Relaxed structures: Sn5Ge5Si2

In Sn5Ge5Si2, one Ge atom in 15 (site 1 of 5) was replaced by Al, As or Sb. All runs used one cell of 36 atoms, in which the atoms and the lattice relaxed.

Sn5Ge5Si2 (P3m1), relaxed in r2SCAN:
{"group": "P3m1", "cell": {"a": 4.233, "c": 21.077}, "sites": [["Ge", "1a", 0, 0, 0.1928], ["Ge", "1a", 0, 0, 0.512], ["Ge", "1a", 0, 0, 0.8536], ["Ge", "1b", "1/3", "2/3", 0.4773], ["Ge", "1b", "1/3", "2/3", 0.6832], ["Si", "1a", 0, 0, 0.3082], ["Si", "1b", "1/3", "2/3", 0.1598], ["Sn", "1a", 0, 0, 0.6388], ["Sn", "1a", 0, 0, 0.9783], ["Sn", "1b", "1/3", "2/3", 0.0365], ["Sn", "1b", "1/3", "2/3", 0.3504], ["Sn", "1b", "1/3", "2/3", 0.8091]]}

Sn5Ge5Si2 (P3m1), relaxed in PBEsol:
{"group": "P3m1", "cell": {"a": 4.219, "c": 21.014}, "sites": [["Ge", "1a", 0, 0, 0.1927], ["Ge", "1a", 0, 0, 0.5117], ["Ge", "1a", 0, 0, 0.8536], ["Ge", "1b", "1/3", "2/3", 0.4772], ["Ge", "1b", "1/3", "2/3", 0.683], ["Si", "1a", 0, 0, 0.3083], ["Si", "1b", "1/3", "2/3", 0.1603], ["Sn", "1a", 0, 0, 0.6385], ["Sn", "1a", 0, 0, 0.9784], ["Sn", "1b", "1/3", "2/3", 0.037], ["Sn", "1b", "1/3", "2/3", 0.3503], ["Sn", "1b", "1/3", "2/3", 0.8089]]}

Sn5Ge5Si2 (P3m1), relaxed in HSE06:
{"group": "P3m1", "cell": {"a": 4.234, "c": 21.054}, "sites": [["Ge", "1a", 0, 0, 0.1464], ["Ge", "1a", 0, 0, 0.4876], ["Ge", "1a", 0, 0, 0.8074], ["Ge", "1c", "2/3", "1/3", 0.3165], ["Ge", "1c", "2/3", "1/3", 0.5229], ["Si", "1a", 0, 0, 0.6915], ["Si", "1c", "2/3", "1/3", 0.8408], ["Sn", "1a", 0, 0, 0.0215], ["Sn", "1a", 0, 0, 0.3607], ["Sn", "1c", "2/3", "1/3", 0.1906], ["Sn", "1c", "2/3", "1/3", 0.6499], ["Sn", "1c", "2/3", "1/3", 0.9641]]}

Sn5Ge5Si2 (P3m1), relaxed in HISS:
{"group": "P3m1", "cell": {"a": 4.206, "c": 20.923}, "sites": [["Ge", "1a", 0, 0, 0.1928], ["Ge", "1a", 0, 0, 0.5129], ["Ge", "1a", 0, 0, 0.8535], ["Ge", "1b", "1/3", "2/3", 0.477], ["Ge", "1b", "1/3", "2/3", 0.6837], ["Si", "1a", 0, 0, 0.3086], ["Si", "1b", "1/3", "2/3", 0.1586], ["Sn", "1a", 0, 0, 0.6397], ["Sn", "1a", 0, 0, 0.9783], ["Sn", "1b", "1/3", "2/3", 0.0352], ["Sn", "1b", "1/3", "2/3", 0.3502], ["Sn", "1b", "1/3", "2/3", 0.8096]]}

Al substituting for Ge (site 1 of 5) in Sn5Ge5Si2 (P3m1), 1 in 15, spin-polarized, relaxed in r2SCAN:
{"group": "P31m", "cell": {"a": 7.316, "c": 21.184}, "sites": [["Al", "1a", 0, 0, 0.1455], ["Ge", "1a", 0, 0, 0.4872], ["Ge", "1a", 0, 0, 0.8067], ["Ge", "2b", "1/3", "2/3", 0.1484], ["Ge", "2b", "1/3", "2/3", 0.4889], ["Ge", "2b", "1/3", "2/3", 0.8057], ["Ge", "3c", 0, 0.6637, 0.3164], ["Ge", "3c", 0, 0.6675, 0.5233], ["Si", "1a", 0, 0, 0.6918], ["Si", "2b", "1/3", "2/3", 0.691], ["Si", "3c", 0, 0.6651, 0.8395], ["Sn", "1a", 0, 0, 0.0211], ["Sn", "1a", 0, 0, 0.3606], ["Sn", "2b", "1/3", "2/3", 0.0232], ["Sn", "2b", "1/3", "2/3", 0.3628], ["Sn", "3c", 0, 0.6664, 0.9622], ["Sn", "3c", 0, 0.6673, 0.6495], ["Sn", "3c", 0, 0.668, 0.1916]]}

Al substituting for Ge (site 1 of 5) in Sn5Ge5Si2 (P3m1), 1 in 15, spin-polarized, relaxed in PBEsol:
{"group": "P31m", "cell": {"a": 7.296, "c": 21.097}, "sites": [["Al", "1a", 0, 0, 0.1452], ["Ge", "1a", 0, 0, 0.4875], ["Ge", "1a", 0, 0, 0.8073], ["Ge", "2b", "1/3", "2/3", 0.1484], ["Ge", "2b", "1/3", "2/3", 0.4894], ["Ge", "2b", "1/3", "2/3", 0.8061], ["Ge", "3c", 0, 0.6636, 0.3166], ["Ge", "3c", 0, 0.6677, 0.5231], ["Si", "1a", 0, 0, 0.692], ["Si", "2b", "1/3", "2/3", 0.691], ["Si", "3c", 0, 0.665, 0.8388], ["Sn", "1a", 0, 0, 0.0207], ["Sn", "1a", 0, 0, 0.3607], ["Sn", "2b", "1/3", "2/3", 0.0232], ["Sn", "2b", "1/3", "2/3", 0.3633], ["Sn", "3c", 0, 0.666, 0.9617], ["Sn", "3c", 0, 0.6674, 0.6495], ["Sn", "3c", 0, 0.6682, 0.1916]]}

Al substituting for Ge (site 1 of 5) in Sn5Ge5Si2 (P3m1), 1 in 15, spin-polarized, relaxed in HSE06:
{"group": "P31m", "cell": {"a": 7.309, "c": 21.185}, "sites": [["Al", "1a", 0, 0, 0.1458], ["Ge", "1a", 0, 0, 0.4862], ["Ge", "1a", 0, 0, 0.8069], ["Ge", "2b", "1/3", "2/3", 0.1483], ["Ge", "2b", "1/3", "2/3", 0.4879], ["Ge", "2b", "1/3", "2/3", 0.8058], ["Ge", "3c", 0, 0.6638, 0.3164], ["Ge", "3c", 0, 0.6676, 0.5233], ["Si", "1a", 0, 0, 0.6918], ["Si", "2b", "1/3", "2/3", 0.6909], ["Si", "3c", 0, 0.6651, 0.8401], ["Sn", "1a", 0, 0, 0.0219], ["Sn", "1a", 0, 0, 0.3599], ["Sn", "2b", "1/3", "2/3", 0.0239], ["Sn", "2b", "1/3", "2/3", 0.3622], ["Sn", "3c", 0, 0.6665, 0.9625], ["Sn", "3c", 0, 0.6673, 0.6493], ["Sn", "3c", 0, 0.6679, 0.1916]]}

Al substituting for Ge (site 1 of 5) in Sn5Ge5Si2 (P3m1), 1 in 15, spin-polarized, relaxed in HISS:
{"group": "P31m", "cell": {"a": 7.265, "c": 21.064}, "sites": [["Al", "1a", 0, 0, 0.146], ["Ge", "1a", 0, 0, 0.4862], ["Ge", "1a", 0, 0, 0.8069], ["Ge", "2b", "1/3", "2/3", 0.1483], ["Ge", "2b", "1/3", "2/3", 0.488], ["Ge", "2b", "1/3", "2/3", 0.8058], ["Ge", "3c", 0, 0.6636, 0.3166], ["Ge", "3c", 0, 0.6677, 0.5231], ["Si", "1a", 0, 0, 0.6917], ["Si", "2b", "1/3", "2/3", 0.6908], ["Si", "3c", 0, 0.6651, 0.84], ["Sn", "1a", 0, 0, 0.0218], ["Sn", "1a", 0, 0, 0.36], ["Sn", "2b", "1/3", "2/3", 0.0238], ["Sn", "2b", "1/3", "2/3", 0.3625], ["Sn", "3c", 0, 0.6665, 0.9624], ["Sn", "3c", 0, 0.667, 0.1921], ["Sn", "3c", 0, 0.6673, 0.649]]}

As substituting for Ge (site 1 of 5) in Sn5Ge5Si2 (P3m1), 1 in 15, relaxed in r2SCAN:
{"group": "P31m", "cell": {"a": 7.344, "c": 21.113}, "sites": [["As", "1a", 0, 0, 0.1458], ["Ge", "1a", 0, 0, 0.489], ["Ge", "1a", 0, 0, 0.807], ["Ge", "2b", "1/3", "2/3", 0.1454], ["Ge", "2b", "1/3", "2/3", 0.4889], ["Ge", "2b", "1/3", "2/3", 0.8067], ["Ge", "3c", 0, 0.6665, 0.523], ["Ge", "3c", 0, 0.667, 0.318], ["Si", "1a", 0, 0, 0.6918], ["Si", "2b", "1/3", "2/3", 0.6916], ["Si", "3c", 0, 0.6665, 0.8389], ["Sn", "1a", 0, 0, 0.0187], ["Sn", "1a", 0, 0, 0.3625], ["Sn", "2b", "1/3", "2/3", 0.021], ["Sn", "2b", "1/3", "2/3", 0.3623], ["Sn", "3c", 0, 0.6615, 0.1926], ["Sn", "3c", 0, 0.6639, 0.962], ["Sn", "3c", 0, 0.6667, 0.6499]]}

As substituting for Ge (site 1 of 5) in Sn5Ge5Si2 (P3m1), 1 in 15, relaxed in PBEsol:
{"group": "P31m", "cell": {"a": 7.319, "c": 21.048}, "sites": [["As", "1a", 0, 0, 0.1457], ["Ge", "1a", 0, 0, 0.4895], ["Ge", "1a", 0, 0, 0.807], ["Ge", "2b", "1/3", "2/3", 0.1452], ["Ge", "2b", "1/3", "2/3", 0.4892], ["Ge", "2b", "1/3", "2/3", 0.8069], ["Ge", "3c", 0, 0.6664, 0.5231], ["Ge", "3c", 0, 0.6672, 0.3183], ["Si", "1a", 0, 0, 0.6916], ["Si", "2b", "1/3", "2/3", 0.6916], ["Si", "3c", 0, 0.6666, 0.8383], ["Sn", "1a", 0, 0, 0.0186], ["Sn", "1a", 0, 0, 0.363], ["Sn", "2b", "1/3", "2/3", 0.0208], ["Sn", "2b", "1/3", "2/3", 0.3627], ["Sn", "3c", 0, 0.6618, 0.1928], ["Sn", "3c", 0, 0.6639, 0.9615], ["Sn", "3c", 0, 0.6666, 0.65]]}

Sb substituting for Ge (site 1 of 5) in Sn5Ge5Si2 (P3m1), 1 in 15, relaxed in r2SCAN:
{"group": "P31m", "cell": {"a": 7.362, "c": 21.227}, "sites": [["Ge", "1a", 0, 0, 0.4888], ["Ge", "1a", 0, 0, 0.8071], ["Ge", "2b", "1/3", "2/3", 0.1452], ["Ge", "2b", "1/3", "2/3", 0.4902], ["Ge", "2b", "1/3", "2/3", 0.8053], ["Ge", "3c", 0, 0.665, 0.3203], ["Ge", "3c", 0, 0.6673, 0.5236], ["Sb", "1a", 0, 0, 0.1441], ["Si", "1a", 0, 0, 0.6923], ["Si", "2b", "1/3", "2/3", 0.6909], ["Si", "3c", 0, 0.6643, 0.8374], ["Sn", "1a", 0, 0, 0.0103], ["Sn", "1a", 0, 0, 0.3626], ["Sn", "2b", "1/3", "2/3", 0.0207], ["Sn", "2b", "1/3", "2/3", 0.3647], ["Sn", "3c", 0, 0.6465, 0.1958], ["Sn", "3c", 0, 0.6578, 0.9599], ["Sn", "3c", 0, 0.6676, 0.6499]]}

Sb substituting for Ge (site 1 of 5) in Sn5Ge5Si2 (P3m1), 1 in 15, relaxed in PBEsol:
{"group": "P31m", "cell": {"a": 7.337, "c": 21.151}, "sites": [["Ge", "1a", 0, 0, 0.4892], ["Ge", "1a", 0, 0, 0.8073], ["Ge", "2b", "1/3", "2/3", 0.145], ["Ge", "2b", "1/3", "2/3", 0.4907], ["Ge", "2b", "1/3", "2/3", 0.8053], ["Ge", "3c", 0, 0.6651, 0.3207], ["Ge", "3c", 0, 0.6674, 0.5236], ["Sb", "1a", 0, 0, 0.1439], ["Si", "1a", 0, 0, 0.6923], ["Si", "2b", "1/3", "2/3", 0.6908], ["Si", "3c", 0, 0.6644, 0.8368], ["Sn", "1a", 0, 0, 0.01], ["Sn", "1a", 0, 0, 0.363], ["Sn", "2b", "1/3", "2/3", 0.0206], ["Sn", "2b", "1/3", "2/3", 0.365], ["Sn", "3c", 0, 0.6467, 0.196], ["Sn", "3c", 0, 0.6574, 0.9593], ["Sn", "3c", 0, 0.6677, 0.6501]]}
